Relaxed structures: CrMn2Al

Films of CrMn2Al with (110) faces were cut to different thicknesses. Each has the bulk's composition, and bare surfaces. The in-plane lattice was held at the bulk's, and all atoms relaxed.

The (110) surface of CrMn2Al (P4/mmm), 4.0 Å film, spin-polarized, relaxed in PBEsol (doubtful):
8
Lattice="5.7315 0 0 0 3.9777 0 0 0 14.9889" pbc="T T F"
Al 2.866 0 6.064
Cr 0 0 6.462
Mn 1.396 1.989 6.66
Mn 4.335 1.989 6.66
Mn 1.396 0 8.329
Mn 4.335 0 8.329
Cr 0 1.989 8.527
Al 2.866 1.989 8.925

The (110) surface of CrMn2Al (P4/mmm), 6.0 Å film, spin-polarized, relaxed in PBEsol (doubtful):
12
Lattice="5.7315 0 0 0 3.9777 0 0 0 16.9777" pbc="T T F"
Al 2.866 0 6.178
Cr 0 0 6.49
Mn 1.335 1.989 6.556
Mn 4.397 1.989 6.556
Mn 1.353 0 8.489
Mn 4.378 0 8.489
Cr 0 1.989 8.489
Al 2.866 1.989 8.489
Mn 1.335 1.989 10.422
Mn 4.397 1.989 10.422
Cr 0 0 10.488
Al 2.866 0 10.8

The (110) surface of CrMn2Al (P4/mmm), 8.0 Å film, spin-polarized, relaxed in PBEsol (doubtful):
16
Lattice="5.7315 0 0 0 3.9777 0 0 0 18.9666" pbc="T T F"
Al 2.866 0 6.193
Cr 0 0 6.512
Mn 1.334 1.989 6.578
Mn 4.397 1.989 6.578
Mn 1.342 0 8.416
Mn 4.39 0 8.416
Cr 0 1.989 8.507
Al 2.866 1.989 8.532
Al 2.866 0 10.434
Cr 0 0 10.46
Mn 1.342 1.989 10.55
Mn 4.39 1.989 10.55
Mn 1.334 0 12.389
Mn 4.397 0 12.389
Cr 0 1.989 12.454
Al 2.866 1.989 12.773
